Relaxed structures: Hf3ZrO8

In Hf3ZrO8, every Zr atom was replaced by Ti, Ge or Sn. Each began in the structure of Hf3ZrO8, and the atoms and the lattice relaxed within its symmetry.

Hf3TiO8 (P-43m), relaxed in PBE (VASP):
{"group": "P-43m", "cell": {"a": 5.069}, "sites": [["Hf", "3c", 0, 0.5, 0.5], ["O", "4e", 0.2131, 0.2131, 0.2131], ["O", "4e", 0.2929, 0.2929, 0.7071], ["Ti", "1a", 0, 0, 0]]}

Hf3GeO8 (P-43m), relaxed in PBE (VASP):
{"group": "P-43m", "cell": {"a": 5.06}, "sites": [["Ge", "1a", 0, 0, 0], ["Hf", "3c", 0, 0.5, 0.5], ["O", "4e", 0.206, 0.206, 0.206], ["O", "4e", 0.2999, 0.2999, 0.7001]]}

Hf3SnO8 (P-43m), relaxed in PBE (VASP):
{"group": "P-43m", "cell": {"a": 5.126}, "sites": [["Hf", "3c", 0, 0.5, 0.5], ["O", "4e", 0.2246, 0.2246, 0.2246], ["O", "4e", 0.2886, 0.2886, 0.7114], ["Sn", "1a", 0, 0, 0]]}

Hf3GeO8 (P-42m), held on the lattice of Hf3ZrO8, relaxed in PBE (VASP):
{"group": "P-42m", "cell": {"a": 5.087, "c": 5.241}, "sites": [["Ge", "1a", 0, 0, 0], ["Hf", "1d", 0.5, 0.5, 0], ["Hf", "2f", 0, 0.5, 0.5], ["O", "4n", 0.2094, 0.2094, 0.1956], ["O", "4n", 0.2989, 0.2989, 0.6933]]}
